Relaxed structures: Ca4Bi2O

In Ca4Bi2O, every Bi atom was replaced by P, As or Sb. Each began in the structure of Ca4Bi2O, and the atoms and the lattice relaxed within its symmetry.

Ca4Sb2O (I4/mmm), held on the lattice of Ca4Bi2O, relaxed in PBEsol:
{"group": "I4/mmm", "cell": {"a": 4.695, "c": 16.354}, "sites": [["Ca", "4c", 0, 0.5, 0], ["Ca", "4e", 0, 0, 0.3353], ["O", "2b", 0, 0, 0.5], ["Sb", "4e", 0, 0, 0.1388]]}
